Relaxed structures: TiMo6CrN8

One point defect at a time was put into TiMo6CrN8: Mo vacancy (site 1 of 3); C interstitial. The perfect cell has 32 atoms. Its lattice was held, and the atoms relaxed.

TiMo6CrN8 (P-1), relaxed in r2SCAN:
{"group": "P-1", "cell": {"a": 2.842, "b": 4.912, "c": 11.488, "alpha": 102.34, "beta": 97.1, "gamma": 90.0}, "sites": [["Cr", "1a", 0, 0, 0], ["Mo", "2i", 0.1213, 0.1204, 0.2427], ["Mo", "2i", 0.2501, 0.2459, 0.4999], ["Mo", "2i", 0.378, 0.3776, 0.756], ["N", "2i", 0.0602, 0.7277, 0.1206], ["N", "2i", 0.1831, 0.8504, 0.3662], ["N", "2i", 0.3166, 0.6507, 0.6335], ["N", "2i", 0.4406, 0.7766, 0.8811], ["Ti", "1e", 0.5, 0.5, 0]]}

TiMo6CrN8 (started in P-1), relaxed in PBEsol (doubtful: it relaxed to a cell whose proportions differ from the given one's by over 8%):
{"group": "C2/m", "cell": {"a": 22.671, "b": 2.824, "c": 4.88, "beta": 102.4}, "sites": [["Cr", "2a", 0, 0, 0], ["Mo", "4i", 0.1217, 0, 0.1211], ["Mo", "4i", 0.1221, 0.5, 0.6226], ["Mo", "4i", 0.25, 0.5, 0.7521], ["N", "4i", 0.0595, 0.5, 0.2225], ["N", "4i", 0.0604, 0, 0.7294], ["N", "4i", 0.1837, 0.5, 0.3501], ["N", "4i", 0.1838, 0, 0.8508], ["Ti", "2d", 0, 0.5, 0.5]]}

A neutral Mo vacancy (site 1 of 3) in TiMo6CrN8 (P-1), 32-atom cell, spin-polarized, relaxed in r2SCAN:
31
Lattice="-1.0393 -2.8415 4.8012 1.0393 -2.8415 -4.8012 11.3997 1.4208 -0.0447" pbc="T T T"
Mo 3.699 -2.84 -4.223
N 10.731 -1.419 -3.53
N 4.849 -1.421 -3.152
Mo 3.186 -4.256 -1.826
Mo 3.213 -1.429 -1.825
N 7.522 -2.848 -1.724
N 1.67 -2.841 -1.307
Mo 5.983 -4.275 -1.181
Mo 6.134 -1.406 -1.152
N 10.324 -2.902 -1.104
N 10.325 0.063 -1.104
N 4.327 -2.846 -0.739
N 4.329 0 -0.74
Mo 8.733 -4.26 -0.624
Cr 11.125 -1.419 -0.105
Mo 2.635 -2.845 0.565
N 7.094 -4.263 0.699
N 7.037 -1.42 0.688
N 1.154 -4.259 1.082
N 1.152 -1.426 1.079
Mo 5.475 0.008 1.14
Mo 5.466 -2.851 1.152
N 9.768 -1.42 1.332
N 3.832 -1.422 1.664
Mo 8.209 -2.832 1.787
Mo 8.209 -0.007 1.79
Ti 10.865 -2.833 2.359
Ti 10.856 -0.009 2.354
N 6.498 -2.837 3.08
N 0.638 -2.842 3.491
Cr 10.369 -1.421 4.685

A neutral Mo vacancy (site 1 of 3) in TiMo6CrN8 (P-1), 32-atom cell, spin-polarized, relaxed in PBEsol (doubtful: it relaxed to a cell whose proportions differ from the given one's by over 8%):
31
Lattice="-1.0313 -2.8237 4.7696 1.0313 -2.8237 -4.7696 11.3356 1.4118 -0.0393" pbc="T T T"
Mo 3.672 -2.822 -4.196
N 10.668 -1.411 -3.512
N 4.828 -1.41 -3.126
Mo 3.162 -4.229 -1.808
Mo 3.188 -1.418 -1.807
N 7.481 -2.832 -1.716
N 1.645 -2.823 -1.29
Mo 5.947 -4.237 -1.187
Mo 6.086 -1.409 -1.165
N 10.246 -2.853 -1.073
N 10.247 0.03 -1.073
N 4.312 -2.825 -0.73
N 4.312 0 -0.73
Cr 11.183 -1.41 -0.082
Mo 2.622 -2.826 0.559
N 7.048 -4.235 0.689
N 6.983 -1.411 0.679
N 1.137 -4.238 1.066
N 1.135 -1.411 1.066
Mo 5.429 -2.829 1.156
Mo 5.438 0.008 1.153
N 9.708 -1.412 1.299
N 3.811 -1.414 1.653
Mo 8.171 -2.81 1.774
Mo 8.172 -0.014 1.775
Ti 10.799 -2.808 2.359
Ti 10.791 -0.015 2.356
N 6.452 -2.815 3.055
N 0.62 -2.824 3.471
Mo 7.672 -1.412 4.151
Cr 10.312 -1.413 4.674

A neutral C interstitial in TiMo6CrN8 (P-1), 32-atom cell, relaxed in r2SCAN:
33
Lattice="-1.0393 -2.8415 4.8012 1.0393 -2.8415 -4.8012 11.3997 1.4208 -0.0447" pbc="T T T"
Cr 1.041 -2.851 -4.749
Mo 3.629 -2.822 -4.205
C 8.5 -1.421 -3.974
N 10.854 -1.421 -3.47
N 4.802 -1.42 -3.088
Mo 9.341 -2.881 -2.932
Ti 0.523 -4.263 -2.348
Ti 0.527 -1.42 -2.346
Mo 3.114 -4.262 -1.766
Mo 3.146 -1.421 -1.779
N 7.577 -2.85 -1.656
N 1.623 -2.836 -1.27
Mo 5.94 -1.419 -1.173
N 10.317 -2.815 -1.038
N 10.317 -0.027 -1.04
N 4.289 -2.831 -0.7
N 4.288 -0.011 -0.701
Mo 8.854 -4.262 -0.587
Mo 8.741 -1.42 -0.557
Cr 11.388 -1.412 -0.009
N 6.192 -4.263 0.55
Mo 2.583 -2.86 0.595
N 7.051 -1.421 0.753
N 1.088 -4.265 1.112
N 1.095 -1.417 1.109
Mo 5.288 -2.691 1.286
N 9.8 -1.42 1.307
Mo 5.289 -0.153 1.286
N 3.69 -1.422 1.678
Mo 8.301 -2.801 1.868
N 6.54 -2.833 3.146
Mo 4.822 -1.422 3.428
N 0.583 -2.847 3.532

A neutral C interstitial in TiMo6CrN8 (P-1), 32-atom cell, relaxed in PBEsol (doubtful: it relaxed to a cell whose proportions differ from the given one's by over 8%):
33
Lattice="-1.0313 -2.8237 4.7696 1.0313 -2.8237 -4.7696 11.3356 1.4118 -0.0393" pbc="T T T"
Cr 1.032 -2.833 -4.718
Mo 3.613 -2.806 -4.172
C 8.454 -1.411 -3.942
N 10.787 -1.412 -3.453
N 4.785 -1.411 -3.063
Ti 0.519 -4.237 -2.334
Ti 0.523 -1.411 -2.333
Mo 3.098 -4.235 -1.755
Mo 3.129 -1.412 -1.766
N 7.523 -2.831 -1.645
N 1.617 -2.818 -1.255
Mo 5.906 -1.411 -1.162
N 10.258 -2.795 -1.021
N 10.258 -0.028 -1.024
N 4.276 -2.814 -0.691
N 4.274 -0.011 -0.693
Mo 8.798 -4.235 -0.586
Mo 8.685 -1.411 -0.553
Cr 11.321 -1.404 -0.002
N 6.156 -4.236 0.55
Mo 2.575 -2.841 0.596
N 7 -1.412 0.748
N 1.088 -4.239 1.102
N 1.091 -1.407 1.099
Mo 5.258 -2.68 1.278
N 9.745 -1.411 1.292
Mo 5.26 -0.146 1.277
N 3.673 -1.414 1.669
Mo 8.252 -2.778 1.862
Mo 8.253 -0.043 1.863
N 6.493 -2.816 3.126
Mo 4.791 -1.413 3.416
N 0.586 -2.829 3.516
